CaTeO4 (P21/c)

The starting structure is a calculated one from the Alexandria database (agm005794412).

Method
The geometry is from HSE06 (VASP, 520 eV cutoff) under symmetry constraints. Single-point runs followed with mBEEF (VASP). Values from r2SCAN (VASP) and the machine-learned potential SevenNet-0 follow a separate relaxation.

Computing times, on virtual CPUs of a shared Intel Xeon server
Method | k-points | One run
HSE06 (VASP) | 3×3×3 | 7.7 min on 12 CPUs
r2SCAN (VASP) | 5×6×5 | 4.3 min on 2 CPUs
mBEEF (VASP) | 5×6×5 | 5 min on 2 CPUs
HSE12s (VASP) | 3×3×3 | 3.1 min on 16 CPUs
SevenNet-0 | n/a | under 1 s on 1 CPU
One run is the wall time to compute the 12-atom cell from scratch, at fixed geometry with those k-points, plus any analysis of its bands, orbitals and charges, which differs between methods. Semilocal runs correct the energies, forces and stresses of HSE06 (VASP) for a coarse k-mesh, and a single run's time leaves them out.

Spin-orbit coupling is left out of the properties listed below, though the crystal holds Te. mBEEF is a meta-GGA that was fitted to molecules, solids and adsorption together. mBEEF typically makes a semiconductor's gap 0.5 eV too narrow. The HSE06 k-mesh is coarse, which can put its gap about 0.05 eV off.

Structure
The crystal is monoclinic (P21/c). Its primitive cell in POSCAR format:
CaTeO4
1.0
5.8695 0 0.019
0 4.9379 0
-1.5926 0 5.316
O Ca Te
8 2 2
Direct
0.1992 0.1424 0.4022
0.8008 0.8576 0.5978
0.8008 0.6424 0.0978
0.1992 0.3576 0.9022
0.3798 0.737 0.7039
0.6202 0.263 0.2961
0.6202 0.237 0.7961
0.3798 0.763 0.2039
0 0 0
0 0.5 0.5
0.5 0 0.5
0.5 0.5 0

Ca has 6 O at 2.27 to 2.49 Å; Te has 6 O at 1.83 to 1.98 Å.

Properties
Property | HSE06 | r2SCAN | SevenNet-0 | mBEEF
Band gap (eV) | 3.57 | 2.36 | n/a | 2.40
Formation energy (eV/atom) | −1.832 | −1.995 | −1.802 | n/a
Volume per atom (Å³) | 12.85 | 12.88 | 13.38 | n/a
Bulk modulus (GPa) | n/a | n/a | 100 | n/a
Harmonic-mean electron mass (m_e) | n/a | 0.496 | n/a | 0.534
Harmonic-mean hole mass (m_e) | n/a | 1.59 | n/a | 1.74

In HSE06 the gap is indirect; the conduction edge is mainly O p and Te s.

Stability
At 0 K, PBEsol in the program GPAW finds no imaginary vibration at the zone centre.